Relaxed structures: BaNi2Ge

Films of BaNi2Ge with (10-10) faces were cut to different thicknesses. Each has the bulk's composition, and bare surfaces. Indices refer to the conventional cell of the ordered crystal (P63/mmc). The in-plane lattice was held at the bulk's, and all atoms relaxed.

The (10-10) surface of BaNi2Ge (P63/mmc), 3.6 Å film, relaxed in r2SCAN:
8
Lattice="4.1336 0 0 0 11.0858 0 0 0 15.3726" pbc="T T F"
Ni 0 5.843 6.58
Ni 0 10.785 6.58
Ba 0 2.771 7.005
Ge 2.067 0 7.686
Ge 2.067 5.543 7.686
Ba 0 8.314 8.368
Ni 0 0.3 8.793
Ni 0 5.242 8.793

The (10-10) surface of BaNi2Ge (P63/mmc), 3.6 Å film, relaxed in PBEsol:
8
Lattice="4.1095 0 0 0 10.9106 0 0 0 15.3726" pbc="T T F"
Ni 0 5.754 6.574
Ni 0 10.612 6.574
Ba 0 2.728 7.01
Ge 2.055 0 7.686
Ge 2.055 5.455 7.686
Ba 0 8.183 8.362
Ni 0 0.298 8.799
Ni 0 5.157 8.799

The (10-10) surface of BaNi2Ge (P63/mmc), 7.1 Å film, relaxed in r2SCAN:
16
Lattice="4.1336 0 0 0 11.0858 0 0 0 18.9316" pbc="T T F"
Ba 0 2.771 6.488
Ni 0 5.623 6.681
Ni 0 11.005 6.681
Ge 2.067 0.144 7.701
Ge 2.067 5.399 7.701
Ba 0 8.314 8.384
Ni 0 0.431 8.963
Ni 0 5.112 8.963
Ni 2.067 5.974 9.968
Ni 2.067 10.655 9.968
Ba 2.067 2.771 10.548
Ge 0 5.687 11.23
Ge 0 10.942 11.23
Ni 2.067 0.08 12.25
Ni 2.067 5.463 12.25
Ba 2.067 8.314 12.443

The (10-10) surface of BaNi2Ge (P63/mmc), 7.1 Å film, relaxed in PBEsol:
16
Lattice="4.1095 0 0 0 10.9106 0 0 0 18.9316" pbc="T T F"
Ba 0 2.728 6.522
Ni 0 5.55 6.681
Ni 0 10.816 6.681
Ge 2.055 0.144 7.707
Ge 2.055 5.312 7.707
Ba 0 8.183 8.418
Ni 0 0.437 8.963
Ni 0 5.018 8.963
Ni 2.055 5.892 9.969
Ni 2.055 10.474 9.969
Ba 2.055 2.728 10.514
Ge 0 5.599 11.225
Ge 0 10.767 11.225
Ni 2.055 0.095 12.25
Ni 2.055 5.361 12.25
Ba 2.055 8.183 12.41

The (10-10) surface of BaNi2Ge (P63/mmc), 10.7 Å film, relaxed in r2SCAN:
24
Lattice="4.1336 0 0 0 11.0858 0 0 0 22.4906" pbc="T T F"
Ba 0 2.771 6.394
Ni 0 5.628 6.64
Ni 0 11.001 6.64
Ge 2.067 0.127 7.699
Ge 2.067 5.416 7.699
Ba 0 8.314 8.244
Ni 0 0.413 8.941
Ni 0 5.129 8.941
Ni 2.067 5.843 10.041
Ni 2.067 10.785 10.041
Ba 2.067 2.771 10.272
Ge 0 0 11.245
Ge 0 5.543 11.245
Ba 2.067 8.314 12.218
Ni 2.067 0.3 12.449
Ni 2.067 5.243 12.449
Ni 0 5.956 13.549
Ni 0 10.672 13.549
Ba 0 2.771 14.247
Ge 2.067 5.67 14.792
Ge 2.067 10.959 14.792
Ni 0 0.085 15.85
Ni 0 5.458 15.85
Ba 0 8.314 16.097

The (10-10) surface of BaNi2Ge (P63/mmc), 10.7 Å film, relaxed in PBEsol:
24
Lattice="4.1095 0 0 0 10.9106 0 0 0 22.4906" pbc="T T F"
Ba 0 2.728 6.461
Ni 0 5.571 6.651
Ni 0 10.794 6.651
Ge 2.055 0.128 7.709
Ge 2.055 5.327 7.709
Ba 0 8.183 8.32
Ni 0 0.42 8.946
Ni 0 5.035 8.946
Ni 2.055 5.762 10.047
Ni 2.055 10.604 10.047
Ba 2.055 2.728 10.267
Ge 0 0 11.245
Ge 0 5.455 11.245
Ba 2.055 8.183 12.223
Ni 2.055 0.307 12.444
Ni 2.055 5.148 12.444
Ni 0 5.875 13.545
Ni 0 10.49 13.545
Ba 0 2.728 14.171
Ge 2.055 5.583 14.782
Ge 2.055 10.783 14.782
Ni 0 0.116 15.84
Ni 0 5.339 15.84
Ba 0 8.183 16.03
